Co2Ni3Al4 (Pmmm)

This crystal was modelled from Co2Cu3Al4 (Pmmm; itself made from Al2Cu by substitution) by replacing Cu by Ni.

The geometry is from PBEsol (VASP, 500 eV cutoff) under symmetry constraints. Single-point runs followed with r2SCAN (VASP). Values from the machine-learned potential PET-OMat-S follow a separate relaxation.

Computing times, on virtual CPUs of a shared Intel Xeon server
Method | k-points | One run
PBEsol (VASP) | 8×8×4 | not given
r2SCAN (VASP) | 8×8×4 | not given
PET-OMat-S | n/a | under 1 s on 1 CPU
PBEsol+DMFT (w2dynamics) | 8×8×4 | 21 min on 8 CPUs
One run is the wall time to compute the 9-atom cell from scratch, at fixed geometry with those k-points, plus any analysis of its bands, orbitals and charges, which differs between methods. DMFT's k-points and times are for primitive cells, which can have fewer atoms, and one run covers its bands and all the iterations of its loop.

A machine-learned potential finds that this structure, once disturbed, distorts and gains at least 77 meV per atom. The density of states is a broadened average over interpolated bands, and can be 20% or more from the value at the Fermi level itself. Bulk Co2Ni3Al4 was computed with parallel spins. At its relaxed geometry under PBEsol, one antiparallel start ends about 115 meV per magnetic atom higher, and no other order was tried.

data_Co2Ni3Al4
_symmetry_space_group_name_H-M 'Pmmm'
_symmetry_Int_Tables_number 47
_cell_length_a 4.028
_cell_length_b 4.029
_cell_length_c 7.773
_cell_angle_alpha 90
_cell_angle_beta 90
_cell_angle_gamma 90
loop_
_atom_site_label
_atom_site_fract_x
_atom_site_fract_y
_atom_site_fract_z
Al1 0.5 0 0.1664
Al2 0.5 0 0.5
Al3 0 0.5 0.5
Co1 0 0.5 0.1528
Ni1 0 0 0.3314
Ni2 0 0 0

Property | PBEsol | PET-OMat-S | r2SCAN
Formation energy (eV/atom) | −0.093 | −0.117 | n/a
Spin moment per atom (μB) | 0.38 | n/a | 0.51
Volume per atom (Å³) | 14.02 | 14.47 | n/a
Density of states at E_F (states/eV per atom) | 0.97 | n/a | 0.67

It has no band gap in PBEsol, and the states at the Fermi level are mainly Co d and Ni d. The force field EAM disagrees on the volume per atom, giving 15.94 Å³. Dynamical mean-field theory (PBEsol+DMFT in w2dynamics; U = 7.3 eV and J = 0.88 eV on Co d; U = 8.5 eV and J = 0.93 eV on Ni d) describes the paramagnet at 600 K. Such results depend on U and J. The paramagnet is a metal whose quasiparticles are damped, so its mass enhancement is rough. It has a mass enhancement of 4.7 and unscreened d moments of up to 1.5 μB.

At 0 K, PET-OMat-S finds it unstable, with imaginary vibration at the zone centre (down to 108i cm⁻¹).